Computed properties of In3AlAs2Sb2 (P-4m2)

This crystal was derived from In3AlP2Sb2 (P-4m2; itself made from InP by substitution) by replacing P by As.

HSE06: hybrid DFT (VASP), gave the structure
G0W0@r2SCAN: many-body GW (VASP), at the HSE06 geometry
r2SCAN: meta-GGA DFT (VASP), relaxed for itself

Computing times, on virtual CPUs of a shared Intel Xeon server
Method | k-points | One run
HSE06 (VASP) | 5×5×2 | 5 min on 16 CPUs
r2SCAN (VASP) | 6×6×2 | 3.5 min on 1 CPU
r2SCAN+rVV10 (VASP) | 6×6×2 | 6 min on 1 CPU
mBEEF (VASP) | 6×6×2 | 4.1 min on 1 CPU
CAM-B3LYP (VASP) | 4×4×1 | 4.7 min on 4 CPUs
G0W0@r2SCAN (VASP) | 4×4×2 | 68 min on 16 CPUs
evGW0@r2SCAN (VASP) | 3×3×1 | 24 min on 16 CPUs
One run is the wall time to compute the 8-atom cell from scratch, at fixed geometry with those k-points, plus any analysis of its bands, orbitals and charges, which differs between methods. Semilocal runs correct the energies, forces and stresses of HSE06 (VASP) for a coarse k-mesh, and a single run's time leaves them out.

The G0W0@r2SCAN gap is rough, as its basis and k-mesh aren't fully converged. Spin-orbit coupling is left out of the properties listed below, though the crystal holds Sb. The HSE06 k-mesh is coarse, which can put its gap about 0.05 eV off.

The crystal is tetragonal (P-4m2). Its primitive cell in POSCAR format:
In3AlAs2Sb2
1.0
4.3932 0 0
0 4.3932 0
0 0 12.4098
Al As In Sb
1 2 3 2
Direct
0.5 0.5 0
0 0.5 0.1014
0.5 0 0.8986
0 0 0.7766
0 0 0.2234
0.5 0.5 0.5
0.5 0 0.3619
0 0.5 0.6381

Property | HSE06 | G0W0@r2SCAN | r2SCAN
Band gap (eV) | 0.55 | 0.64 | 0.29
Formation energy (eV/atom) | −0.314 | n/a | −0.323
Volume per atom (Å³) | 29.94 | n/a | 30.04

In HSE06 the valence edge is mainly Sb p; the conduction edge is mainly In s, Sb s and As s. The self-consistent evGW0@r2SCAN in the program VASP gives a band gap of 0.62 eV. CAM-B3LYP typically makes a semiconductor's gap 2.5 eV too wide. The hybrid CAM-B3LYP in the program VASP disagrees on the band gap, giving 2.88 eV. PBEsol in the program GPAW disagrees on the formation energy, giving −0.157 eV/atom.

At 0 K, the machine-learned potential MACE-MPA-0 finds no imaginary vibration in a supercell of 32 atoms.